Computed properties of SrNiMnZn (R3m)

SrNiMnZn was derived from SrNiCuZn (R3m) by replacing Cu by Mn.

We optimised the atoms and lattice with plane-wave r2SCAN in our DFT code, keeping the symmetry. For comparison we relaxed it with the hybrid HSE06 (our DFT code) and PBEsol (our DFT code).

Computing times, on virtual CPUs of a shared AMD EPYC server
Method | k-points | One run
r2SCAN (our DFT code) | 11×11×11 | 2.8 min on 1 CPU
PBEsol (our DFT code) | 11×11×11 | 86 s on 1 CPU
r2SCAN+SOC (VASP) | 11×11×11 | not given
r2SCAN+rVV10 (our DFT code) | 11×11×11 | 88 s on 1 CPU
SCAN+rVV10 (VASP) | 11×11×11 | not given
HSE06 (our DFT code) | 9×9×9 | 62 s on 12 CPUs
One run is the wall time to compute the 4-atom cell from scratch, at fixed geometry with those k-points, plus any analysis of its bands, orbitals and charges, which differs between methods.

r2SCAN tends to overstate a metal's moments. The formation energy's elemental references include antiferromagnetic fcc Mn. HSE06 tends to make a metal's bands too wide and its moments too large, so a GGA is often nearer to measurement. The density of states is a broadened average over interpolated bands, and can be 20% or more from the value at the Fermi level itself. Bulk SrNiMnZn was computed with parallel spins. At its relaxed geometry under PBEsol, the lower of two antiparallel starts ends within 15 meV per magnetic atom, so the true order is left open. That test may not hold for r2SCAN, which finds much larger moments.

data_SrNiMnZn
_symmetry_space_group_name_H-M 'R3m'
_symmetry_Int_Tables_number 160
_cell_length_a 4.271
_cell_length_b 4.271
_cell_length_c 16.391
_cell_angle_alpha 90
_cell_angle_beta 90
_cell_angle_gamma 120
loop_
_atom_site_label
_atom_site_fract_x
_atom_site_fract_y
_atom_site_fract_z
Ni1 0 0 0.1834
Mn1 0 0 0.8081
Zn1 0 0 0.5155
Sr1 0 0 0.9957

Property | r2SCAN | HSE06 | PBEsol
Formation energy (eV/atom) | −0.089 | −0.064 | 0.076
Spin moment per atom (μB) | 1.05 | 1.17 | 0.84
Volume per atom (Å³) | 21.57 | 22.72 | 20.32
Density of states at E_F (states/eV per atom) | 0.64 | 0.49 | 0.77
Highest phonon at Γ (cm⁻¹) | 236 | 216 | 267

It has no band gap in r2SCAN. It has none in HSE06 either. LDA in the program VASP disagrees on the density of states at E_F, giving 0.97 states/eV per atom.

At 0 K, r2SCAN finds no imaginary vibration at the zone centre.